Computed properties of InGa2Al2P5 (Pm)

InGa2Al2P5 was modelled from Ga3Al2P5 (R3m; itself made from GaP by substitution) by replacing 33.3% of the Ga by In in an ordered pattern.

The geometry is from PBEsol (VASP, 450 eV cutoff) under symmetry constraints. Single-point runs followed with the hybrid HSE06@PBE (GPAW).

Computing times, on virtual CPUs of a shared server
Method | k-points | One run
PBEsol (VASP) | 5×3×1 | not given
TPSS (VASP) | 5×3×1 | not given
HSE06@PBE (GPAW) | 3×2×1 | 77 s on 4 CPUs
One run is the wall time to compute the 20-atom cell from scratch, at fixed geometry with those k-points, plus any analysis of its bands, orbitals and charges, which differs between methods.

The HSE06@PBE k-mesh misses a band edge, which was reached by a step of 0.50 eV along the PBEsol bands. The formation energy's elemental references include orthorhombic P.

The crystal is monoclinic (Pm). Its primitive cell in POSCAR format:
InGa2Al2P5
1.0
1.9603 -3.3954 0
-5.8745 -3.3916 0.0009
-1.9564 -1.1295 -15.9583
Al P In Ga
4 10 2 4
Direct
0 0.6033 0.2051
0.5 0.0968 0.1985
0.5 0.7028 0.4011
0 0.1967 0.3947
0.5 0.4484 0.1613
0 0.9497 0.1479
0 0.5504 0.3543
0.5 0.0472 0.3465
0.5 0.6671 0.5492
0 0.1345 0.5419
0.5 0.2486 0.7548
0 0.7506 0.7505
0 0.3384 0.9465
0.5 0.8635 0.9476
0.5 0.5006 0.0035
0.5 0.3004 0.5974
0 0.9997 0.9984
0 0.8001 0.6013
0 0.4004 0.7997
0.5 0.9006 0.7998

Property | PBEsol | HSE06@PBE
Band gap (eV) | 1.25 | 2.09
Formation energy (eV/atom) | −0.412 | n/a
Volume per atom (Å³) | 21.22 | n/a

In PBEsol the gap is nearly direct in this ordered cell; the valence edge is mainly P p.

At 0 K, the machine-learned potential MACE-MPA-0+D3(BJ) finds no imaginary vibration in a supercell of 80 atoms. Its PBEsol energy of mixing from Ga3Al2P5 and In3Al2P5 in the Cm structure is +7 meV/atom.